Relaxed structures: LaZrSi

In LaZrSi, one Zr atom in 8 was replaced by Nb, Hf or Ta. All runs used one cell of 24 atoms, in which the atoms and the lattice relaxed.

LaZrSi (P4/nmm), relaxed in PBEsol (GPAW):
{"group": "P4/nmm", "origin": 2, "cell": {"a": 4.252, "c": 7.935}, "sites": [["La", "2c", 0.25, 0.25, 0.359], ["Si", "2c", 0.25, 0.25, 0.7688], ["Zr", "2a", 0.25, 0.75, 0]]}

Nb substituting for Zr in LaZrSi (P4/nmm), 1 in 8, relaxed in r2SCAN (VASP):
{"group": "I-4m2", "cell": {"a": 8.594, "c": 16.128}, "sites": [["La", "8i", 0, 0.2493, 0.8218], ["La", "8i", 0, 0.2498, 0.323], ["Nb", "2a", 0, 0, 0], ["Si", "8i", 0, 0.2434, 0.115], ["Si", "8i", 0, 0.2505, 0.6134], ["Zr", "2b", 0, 0, 0.5], ["Zr", "4f", 0, 0.5, 0.0015], ["Zr", "8g", 0.244, 0.244, 0]]}

Nb substituting for Zr in LaZrSi (P4/nmm), 1 in 8, relaxed in PBEsol (GPAW):
{"group": "I-4m2", "cell": {"a": 8.457, "c": 15.87}, "sites": [["La", "8i", 0, 0.2499, 0.322], ["La", "8i", 0, 0.2509, 0.8193], ["Nb", "2a", 0, 0, 0], ["Si", "8i", 0, 0.2416, 0.1164], ["Si", "8i", 0, 0.2512, 0.6135], ["Zr", "2b", 0, 0, 0.5], ["Zr", "4f", 0, 0.5, 0.0028], ["Zr", "8g", 0.2437, 0.2437, 0]]}

Hf substituting for Zr in LaZrSi (P4/nmm), 1 in 8, relaxed in r2SCAN (VASP):
{"group": "I-4m2", "cell": {"a": 8.647, "c": 16.074}, "sites": [["Hf", "2a", 0, 0, 0], ["La", "8i", 0, 0.2502, 0.8216], ["La", "8i", 0, 0.2502, 0.3223], ["Si", "8i", 0, 0.2466, 0.1145], ["Si", "8i", 0, 0.2504, 0.6142], ["Zr", "2b", 0, 0, 0.5], ["Zr", "4f", 0, 0.5, 0.0015], ["Zr", "8g", 0.249, 0.249, 0]]}

Hf substituting for Zr in LaZrSi (P4/nmm), 1 in 8, relaxed in PBEsol (GPAW):
{"group": "I-4m2", "cell": {"a": 8.502, "c": 15.865}, "sites": [["Hf", "2a", 0, 0, 0], ["La", "8i", 0, 0.2504, 0.3209], ["La", "8i", 0, 0.2505, 0.8203], ["Si", "8i", 0, 0.2477, 0.1156], ["Si", "8i", 0, 0.2501, 0.6152], ["Zr", "2b", 0, 0, 0.5], ["Zr", "4f", 0, 0.5, 0.0008], ["Zr", "8g", 0.2494, 0.2494, 0]]}

Ta substituting for Zr in LaZrSi (P4/nmm), 1 in 8, relaxed in r2SCAN (VASP):
{"group": "I-4m2", "cell": {"a": 8.594, "c": 16.102}, "sites": [["La", "8i", 0, 0.2498, 0.8217], ["La", "8i", 0, 0.2501, 0.3227], ["Si", "8i", 0, 0.2411, 0.1144], ["Si", "8i", 0, 0.2505, 0.6135], ["Ta", "2a", 0, 0, 0], ["Zr", "2b", 0, 0, 0.5], ["Zr", "4f", 0, 0.5, 0.0021], ["Zr", "8g", 0.2445, 0.2445, 0]]}

Ta substituting for Zr in LaZrSi (P4/nmm), 1 in 8, relaxed in PBEsol (GPAW):
{"group": "I-4m2", "cell": {"a": 8.46, "c": 15.864}, "sites": [["La", "8i", 0, 0.2504, 0.3219], ["La", "8i", 0, 0.2508, 0.8195], ["Si", "8i", 0, 0.2403, 0.1158], ["Si", "8i", 0, 0.2509, 0.6138], ["Ta", "2a", 0, 0, 0], ["Zr", "2b", 0, 0, 0.5], ["Zr", "4f", 0, 0.5, 0.0029], ["Zr", "8g", 0.2445, 0.2445, 0]]}
